Relaxed structures: Ba3Mg2Cu2P4

In Ba3Mg2Cu2P4, every Ba atom was replaced by Ca or Eu. Each began in the structure of Ba3Mg2Cu2P4, and the atoms and the lattice relaxed within its symmetry.

Ba3Mg2Cu2P4 (P-3m1), relaxed in PBEsol (our DFT code):
{"group": "P-3m1", "cell": {"a": 4.228, "c": 16.552}, "sites": [["Ba", "1a", 0, 0, 0], ["Ba", "2c", 0, 0, 0.2701], ["Cu", "2d", "1/3", "2/3", 0.8647], ["Mg", "2d", "1/3", "2/3", 0.4437], ["P", "2d", "1/3", "2/3", 0.1349], ["P", "2d", "1/3", "2/3", 0.6038]]}

Ba3Mg2Cu2P4 (P-3m1), relaxed in optPBE-vdW (VASP):
{"group": "P-3m1", "cell": {"a": 4.316, "c": 16.73}, "sites": [["Ba", "1a", 0, 0, 0], ["Ba", "2c", 0, 0, 0.2706], ["Cu", "2d", "1/3", "2/3", 0.8645], ["Mg", "2d", "1/3", "2/3", 0.4438], ["P", "2d", "1/3", "2/3", 0.1353], ["P", "2d", "1/3", "2/3", 0.6024]]}

Ba3Mg2Cu2P4 (P-3m1), relaxed in LDA (Quantum ESPRESSO):
{"group": "P-3m1", "cell": {"a": 4.182, "c": 16.466}, "sites": [["Ba", "1a", 0, 0, 0], ["Ba", "2c", 0, 0, 0.2706], ["Cu", "2d", "1/3", "2/3", 0.8645], ["Mg", "2d", "1/3", "2/3", 0.444], ["P", "2d", "1/3", "2/3", 0.1351], ["P", "2d", "1/3", "2/3", 0.6032]]}

Ba3Mg2Cu2P4 (P-3m1), relaxed in HSE12s (our DFT code):
{"group": "P-3m1", "cell": {"a": 4.307, "c": 16.598}, "sites": [["Ba", "1a", 0, 0, 0], ["Ba", "2c", 0, 0, 0.2704], ["Cu", "2d", "1/3", "2/3", 0.8646], ["Mg", "2d", "1/3", "2/3", 0.4438], ["P", "2d", "1/3", "2/3", 0.1352], ["P", "2d", "1/3", "2/3", 0.6024]]}

Ca3Mg2Cu2P4 (P-3m1), relaxed in PBEsol (our DFT code):
{"group": "P-3m1", "cell": {"a": 4.077, "c": 14.653}, "sites": [["Ca", "1a", 0, 0, 0], ["Ca", "2c", 0, 0, 0.261], ["Cu", "2d", "1/3", "2/3", 0.8685], ["Mg", "2d", "1/3", "2/3", 0.4366], ["P", "2d", "1/3", "2/3", 0.1305], ["P", "2d", "1/3", "2/3", 0.6199]]}

Ca3Mg2Cu2P4 (P-3m1), relaxed in optPBE-vdW (VASP):
{"group": "P-3m1", "cell": {"a": 4.144, "c": 14.842}, "sites": [["Ca", "1a", 0, 0, 0], ["Ca", "2c", 0, 0, 0.2618], ["Cu", "2d", "1/3", "2/3", 0.8686], ["Mg", "2d", "1/3", "2/3", 0.4366], ["P", "2d", "1/3", "2/3", 0.131], ["P", "2d", "1/3", "2/3", 0.6179]]}

Ca3Mg2Cu2P4 (P-3m1), relaxed in LDA (Quantum ESPRESSO):
{"group": "P-3m1", "cell": {"a": 4.033, "c": 14.429}, "sites": [["Ca", "1a", 0, 0, 0], ["Ca", "2c", 0, 0, 0.2605], ["Cu", "2d", "1/3", "2/3", 0.8686], ["Mg", "2d", "1/3", "2/3", 0.4365], ["P", "2d", "1/3", "2/3", 0.1302], ["P", "2d", "1/3", "2/3", 0.6206]]}

Ca3Mg2Cu2P4 (P-3m1), relaxed in HSE06 (our DFT code):
{"group": "P-3m1", "cell": {"a": 4.127, "c": 14.783}, "sites": [["Ca", "1a", 0, 0, 0], ["Ca", "2c", 0, 0, 0.2618], ["Cu", "2d", "1/3", "2/3", 0.8685], ["Mg", "2d", "1/3", "2/3", 0.4367], ["P", "2d", "1/3", "2/3", 0.1309], ["P", "2d", "1/3", "2/3", 0.6175]]}

Eu3Mg2Cu2P4 (P-3m1), spin-polarized, relaxed in r2SCAN (our DFT code):
{"group": "P-3m1", "cell": {"a": 4.14, "c": 15.28}, "sites": [["Cu", "2d", "1/3", "2/3", 0.8677], ["Eu", "1a", 0, 0, 0], ["Eu", "2c", 0, 0, 0.2641], ["Mg", "2d", "1/3", "2/3", 0.4388], ["P", "2d", "1/3", "2/3", 0.1325], ["P", "2d", "1/3", "2/3", 0.6135]]}

Eu3Mg2Cu2P4 (P-3m1), spin-polarized, relaxed in HSE12s (our DFT code):
{"group": "P-3m1", "cell": {"a": 4.209, "c": 15.466}, "sites": [["Cu", "2d", "1/3", "2/3", 0.8669], ["Eu", "1a", 0, 0, 0], ["Eu", "2c", 0, 0, 0.2656], ["Mg", "2d", "1/3", "2/3", 0.4395], ["P", "2d", "1/3", "2/3", 0.1327], ["P", "2d", "1/3", "2/3", 0.6109]]}

Eu3Mg2Cu2P4 (P-3m1), spin-polarized, relaxed in HSE06 (our DFT code):
{"group": "P-3m1", "cell": {"a": 4.193, "c": 15.404}, "sites": [["Cu", "2d", "1/3", "2/3", 0.867], ["Eu", "1a", 0, 0, 0], ["Eu", "2c", 0, 0, 0.2653], ["Mg", "2d", "1/3", "2/3", 0.4393], ["P", "2d", "1/3", "2/3", 0.1326], ["P", "2d", "1/3", "2/3", 0.6118]]}

Eu3Mg2Cu2P4 (P-3m1), held on the lattice of Ba3Mg2Cu2P4, spin-polarized, relaxed in PBEsol (our DFT code):
{"group": "P-3m1", "cell": {"a": 4.23, "c": 16.536}, "sites": [["Cu", "2d", "1/3", "2/3", 0.868], ["Eu", "1a", 0, 0, 0], ["Eu", "2c", 0, 0, 0.2626], ["Mg", "2d", "1/3", "2/3", 0.4364], ["P", "2d", "1/3", "2/3", 0.1324], ["P", "2d", "1/3", "2/3", 0.6141]]}

Eu3Mg2Cu2P4 (P-3m1), held on the lattice of Ba3Mg2Cu2P4, spin-polarized, relaxed in r2SCAN (our DFT code):
{"group": "P-3m1", "cell": {"a": 4.276, "c": 16.755}, "sites": [["Cu", "2d", "1/3", "2/3", 0.8672], ["Eu", "1a", 0, 0, 0], ["Eu", "2c", 0, 0, 0.2646], ["Mg", "2d", "1/3", "2/3", 0.4384], ["P", "2d", "1/3", "2/3", 0.1332], ["P", "2d", "1/3", "2/3", 0.6098]]}

Eu3Mg2Cu2P4 (P-3m1), held on the lattice of Ba3Mg2Cu2P4, spin-polarized, relaxed in HSE06 (our DFT code):
{"group": "P-3m1", "cell": {"a": 4.296, "c": 16.632}, "sites": [["Cu", "2d", "1/3", "2/3", 0.8664], ["Eu", "1a", 0, 0, 0], ["Eu", "2c", 0, 0, 0.2665], ["Mg", "2d", "1/3", "2/3", 0.4398], ["P", "2d", "1/3", "2/3", 0.1333], ["P", "2d", "1/3", "2/3", 0.6082]]}
